Relaxed structures: HfCuSi2

In HfCuSi2, every Cu atom was replaced by Ag or Au. Each began in the structure of HfCuSi2, and the atoms and the lattice relaxed within its symmetry.

HfCuSi2 (P4/nmm), relaxed in r2SCAN (our DFT code):
{"group": "P4/nmm", "origin": 2, "cell": {"a": 3.666, "c": 8.961}, "sites": [["Cu", "2a", 0.25, 0.75, 0], ["Hf", "2c", 0.25, 0.25, 0.7343], ["Si", "2b", 0.25, 0.75, 0.5], ["Si", "2c", 0.25, 0.25, 0.1707]]}

HfCuSi2 (P4/nmm), relaxed in PBEsol (our DFT code):
{"group": "P4/nmm", "origin": 2, "cell": {"a": 3.657, "c": 8.843}, "sites": [["Cu", "2a", 0.25, 0.75, 0], ["Hf", "2c", 0.25, 0.25, 0.7349], ["Si", "2b", 0.25, 0.75, 0.5], ["Si", "2c", 0.25, 0.25, 0.1744]]}

HfCuSi2 (P4/nmm), relaxed in BLYP (VASP):
{"group": "P4/nmm", "origin": 2, "cell": {"a": 3.739, "c": 9.249}, "sites": [["Cu", "2a", 0.25, 0.75, 0], ["Hf", "2c", 0.25, 0.25, 0.731], ["Si", "2b", 0.25, 0.75, 0.5], ["Si", "2c", 0.25, 0.25, 0.1717]]}

HfCuSi2 (P4/nmm), relaxed in MS0 (VASP):
{"group": "P4/nmm", "origin": 2, "cell": {"a": 3.658, "c": 8.885}, "sites": [["Cu", "2a", 0.25, 0.75, 0], ["Hf", "2c", 0.25, 0.25, 0.7352], ["Si", "2b", 0.25, 0.75, 0.5], ["Si", "2c", 0.25, 0.25, 0.1723]]}

HfCuSi2 (P4/nmm), relaxed in HSE06 (our DFT code):
{"group": "P4/nmm", "origin": 2, "cell": {"a": 3.666, "c": 9.026}, "sites": [["Cu", "2a", 0.25, 0.75, 0], ["Hf", "2c", 0.25, 0.25, 0.7334], ["Si", "2b", 0.25, 0.75, 0.5], ["Si", "2c", 0.25, 0.25, 0.1727]]}

HfCuSi2 (P4/nmm), relaxed in HISS (our DFT code):
{"group": "P4/nmm", "origin": 2, "cell": {"a": 3.655, "c": 8.996}, "sites": [["Cu", "2a", 0.25, 0.75, 0], ["Hf", "2c", 0.25, 0.25, 0.7338], ["Si", "2b", 0.25, 0.75, 0.5], ["Si", "2c", 0.25, 0.25, 0.1722]]}

HfAgSi2 (P4/nmm), relaxed in r2SCAN (our DFT code):
{"group": "P4/nmm", "origin": 2, "cell": {"a": 3.764, "c": 9.387}, "sites": [["Ag", "2a", 0.25, 0.75, 0], ["Hf", "2c", 0.25, 0.25, 0.7208], ["Si", "2b", 0.25, 0.75, 0.5], ["Si", "2c", 0.25, 0.25, 0.2041]]}

HfAgSi2 (P4/nmm), relaxed in BLYP (VASP):
{"group": "P4/nmm", "origin": 2, "cell": {"a": 3.839, "c": 9.751}, "sites": [["Ag", "2a", 0.25, 0.75, 0], ["Hf", "2c", 0.25, 0.25, 0.7169], ["Si", "2b", 0.25, 0.75, 0.5], ["Si", "2c", 0.25, 0.25, 0.2065]]}

HfAgSi2 (P4/nmm), relaxed in MS0 (VASP):
{"group": "P4/nmm", "origin": 2, "cell": {"a": 3.759, "c": 9.293}, "sites": [["Ag", "2a", 0.25, 0.75, 0], ["Hf", "2c", 0.25, 0.25, 0.7219], ["Si", "2b", 0.25, 0.75, 0.5], ["Si", "2c", 0.25, 0.25, 0.203]]}

HfAgSi2 (P4/nmm), relaxed in HSE06 (our DFT code):
{"group": "P4/nmm", "origin": 2, "cell": {"a": 3.772, "c": 9.374}, "sites": [["Ag", "2a", 0.25, 0.75, 0], ["Hf", "2c", 0.25, 0.25, 0.7211], ["Si", "2b", 0.25, 0.75, 0.5], ["Si", "2c", 0.25, 0.25, 0.2064]]}

HfAgSi2 (P4/nmm), relaxed in HISS (our DFT code):
{"group": "P4/nmm", "origin": 2, "cell": {"a": 3.76, "c": 9.364}, "sites": [["Ag", "2a", 0.25, 0.75, 0], ["Hf", "2c", 0.25, 0.25, 0.7213], ["Si", "2b", 0.25, 0.75, 0.5], ["Si", "2c", 0.25, 0.25, 0.207]]}

HfAuSi2 (P4/nmm), relaxed in PBEsol (our DFT code):
{"group": "P4/nmm", "origin": 2, "cell": {"a": 3.807, "c": 9.059}, "sites": [["Au", "2a", 0.25, 0.75, 0], ["Hf", "2c", 0.25, 0.25, 0.7248], ["Si", "2b", 0.25, 0.75, 0.5], ["Si", "2c", 0.25, 0.25, 0.2085]]}

HfAuSi2 (P4/nmm), relaxed in BLYP (VASP):
{"group": "P4/nmm", "origin": 2, "cell": {"a": 3.899, "c": 9.536}, "sites": [["Au", "2a", 0.25, 0.75, 0], ["Hf", "2c", 0.25, 0.25, 0.7195], ["Si", "2b", 0.25, 0.75, 0.5], ["Si", "2c", 0.25, 0.25, 0.2079]]}

HfAuSi2 (P4/nmm), relaxed in MS0 (VASP):
{"group": "P4/nmm", "origin": 2, "cell": {"a": 3.8, "c": 9.113}, "sites": [["Au", "2a", 0.25, 0.75, 0], ["Hf", "2c", 0.25, 0.25, 0.7248], ["Si", "2b", 0.25, 0.75, 0.5], ["Si", "2c", 0.25, 0.25, 0.2037]]}

HfAuSi2 (P4/nmm), relaxed in HSE06 (our DFT code):
{"group": "P4/nmm", "origin": 2, "cell": {"a": 3.825, "c": 9.149}, "sites": [["Au", "2a", 0.25, 0.75, 0], ["Hf", "2c", 0.25, 0.25, 0.7241], ["Si", "2b", 0.25, 0.75, 0.5], ["Si", "2c", 0.25, 0.25, 0.2067]]}

HfAuSi2 (P4/nmm), relaxed in HISS (our DFT code):
{"group": "P4/nmm", "origin": 2, "cell": {"a": 3.812, "c": 9.137}, "sites": [["Au", "2a", 0.25, 0.75, 0], ["Hf", "2c", 0.25, 0.25, 0.7243], ["Si", "2b", 0.25, 0.75, 0.5], ["Si", "2c", 0.25, 0.25, 0.2063]]}

HfAgSi2 (P4/nmm), held on the lattice of HfCuSi2, relaxed in r2SCAN (our DFT code):
{"group": "P4/nmm", "origin": 2, "cell": {"a": 3.666, "c": 8.962}, "sites": [["Ag", "2a", 0.25, 0.75, 0], ["Hf", "2c", 0.25, 0.25, 0.7231], ["Si", "2b", 0.25, 0.75, 0.5], ["Si", "2c", 0.25, 0.25, 0.2103]]}

HfAgSi2 (P4/nmm), held on the lattice of HfCuSi2, relaxed in PBEsol (our DFT code):
{"group": "P4/nmm", "origin": 2, "cell": {"a": 3.657, "c": 8.843}, "sites": [["Ag", "2a", 0.25, 0.75, 0], ["Hf", "2c", 0.25, 0.25, 0.7242], ["Si", "2b", 0.25, 0.75, 0.5], ["Si", "2c", 0.25, 0.25, 0.2119]]}

HfAgSi2 (P4/nmm), held on the lattice of HfCuSi2, relaxed in BLYP (VASP):
{"group": "P4/nmm", "origin": 2, "cell": {"a": 3.739, "c": 9.248}, "sites": [["Ag", "2a", 0.25, 0.75, 0], ["Hf", "2c", 0.25, 0.25, 0.7204], ["Si", "2b", 0.25, 0.75, 0.5], ["Si", "2c", 0.25, 0.25, 0.2103]]}

HfAgSi2 (P4/nmm), held on the lattice of HfCuSi2, relaxed in MS0 (VASP):
{"group": "P4/nmm", "origin": 2, "cell": {"a": 3.658, "c": 8.885}, "sites": [["Ag", "2a", 0.25, 0.75, 0], ["Hf", "2c", 0.25, 0.25, 0.7241], ["Si", "2b", 0.25, 0.75, 0.5], ["Si", "2c", 0.25, 0.25, 0.2094]]}

HfAgSi2 (P4/nmm), held on the lattice of HfCuSi2, relaxed in HSE06 (our DFT code):
{"group": "P4/nmm", "origin": 2, "cell": {"a": 3.666, "c": 9.026}, "sites": [["Ag", "2a", 0.25, 0.75, 0], ["Hf", "2c", 0.25, 0.25, 0.7228], ["Si", "2b", 0.25, 0.75, 0.5], ["Si", "2c", 0.25, 0.25, 0.2107]]}

HfAgSi2 (P4/nmm), held on the lattice of HfCuSi2, relaxed in HISS (our DFT code):
{"group": "P4/nmm", "origin": 2, "cell": {"a": 3.655, "c": 8.997}, "sites": [["Ag", "2a", 0.25, 0.75, 0], ["Hf", "2c", 0.25, 0.25, 0.723], ["Si", "2b", 0.25, 0.75, 0.5], ["Si", "2c", 0.25, 0.25, 0.2111]]}
